Trigonal MgPb5Se6 from first principles

MgPb5Se6 was derived from MgCd5Se6 (R3; itself made from CdSe by substitution) by replacing Cd by Pb.

How was it computed?
The geometry is from r2SCAN (VASP, 450 eV cutoff) under symmetry constraints. Single-point runs followed with the hybrid HSE06 (VASP). Values from PBEsol (Quantum ESPRESSO) follow a separate relaxation.

Computing times, on virtual CPUs of a shared AMD EPYC server
Method | k-points | One run
r2SCAN (VASP) | 4×4×4 | not given
r2SCAN (GPAW) | 4×4×4 | 10 min on 8 CPUs
PBEsol (Quantum ESPRESSO) | 4×4×4 | not given
r2SCAN+D3(BJ) (VASP) | 4×4×4 | not given
HLE17 (VASP) | 4×4×4 | not given
HSE06 (VASP) | 3×3×3 | not given
One run is the wall time to compute the 12-atom cell from scratch, at fixed geometry with those k-points, plus any analysis of its bands, orbitals and charges, which differs between methods.

The cell's proportions changed by 36% as it relaxed. A machine-learned potential finds that this structure, once disturbed, distorts and gains at least 63 meV per atom. Spin-orbit coupling is left out of the properties listed below, though the crystal holds Pb.

Where are the atoms?
data_MgPb5Se6
_symmetry_space_group_name_H-M 'R32'
_symmetry_Int_Tables_number 155
_cell_length_a 8.795
_cell_length_b 8.795
_cell_length_c 18.311
_cell_angle_alpha 90
_cell_angle_beta 90
_cell_angle_gamma 120
loop_
_atom_site_label
_atom_site_fract_x
_atom_site_fract_y
_atom_site_fract_z
Mg1 0 0 0
Se1 0 0.6968 0
Se2 0 0 0.1617
Se3 0 0 0.5
Pb1 0 0.6642 0.5
Pb2 0 0 0.3321

Mg has 5 Se at 2.67 to 2.96 Å; Pb has 5 Se at 2.92 to 3.12 Å.

What does the calculation predict?
Property | Method and value
Band gap (eV) | r2SCAN gives 1.16, HSE06 gives 1.38, PBEsol gives 0.80
Formation energy (eV/atom) | r2SCAN gives −0.674, PBEsol gives −0.517
Volume per atom (Å³) | r2SCAN gives 34.07, PBEsol gives 33.06
Harmonic-mean electron mass (m_e) | r2SCAN gives 0.658
Harmonic-mean hole mass (m_e) | r2SCAN gives 0.26

In r2SCAN the gap is indirect; the valence edge is mainly Se p and Pb s; the conduction edge is mainly Pb p.

What is known of its stability?
At 0 K, the machine-learned potential MACE-MPA-0 finds it unstable against strain.